Crystal record: YZrPt2 (Amm2)

YZrPt2 was built from YTaPt2 (Amm2; itself made from ZrNi by substitution) by replacing Ta by Zr.

The geometry is from PBEsol (GPAW, 550 eV cutoff) under symmetry constraints. Values from the machine-learned potential SevenNet-0 follow a separate relaxation.

Computing times, on virtual CPUs of a shared server
Method | k-points | One run
PBEsol (GPAW) | 8×11×11 | 2 min on 6 CPUs
SevenNet-0 | n/a | under 1 s on 1 CPU
One run is the wall time to compute the 4-atom cell from scratch, at fixed geometry with those k-points, plus any analysis of its bands, orbitals and charges, which differs between methods.

The density of states is a broadened average over interpolated bands, and can be 20% or more from the value at the Fermi level itself. The Fermi velocity is from interpolated bands, which at times puts it 10 to 20% too low.

data_YZrPt2
_symmetry_space_group_name_H-M 'Amm2'
_symmetry_Int_Tables_number 38
_cell_length_a 4.366
_cell_length_b 3.52
_cell_length_c 10.348
_cell_angle_alpha 90
_cell_angle_beta 90
_cell_angle_gamma 90
loop_
_atom_site_label
_atom_site_fract_x
_atom_site_fract_y
_atom_site_fract_z
Y1 0.5 0 0.358
Zr1 0 0 0.6393
Pt1 0 0 0.9116
Pt2 0.5 0 0.091

At 0 K, SevenNet-0 finds a vibration that is very soft or unstable.

Formation energy (eV/atom): PBEsol gives −1.102, SevenNet-0 gives −1.124
Volume per atom (Å³): PBEsol gives 19.88, SevenNet-0 gives 20.91
Bulk modulus (GPa): SevenNet-0 gives 120
Density of states at E_F (states/eV per atom): PBEsol gives 0.68
Mean Fermi velocity (10⁵ m/s): PBEsol gives 3.8

It has no band gap in PBEsol.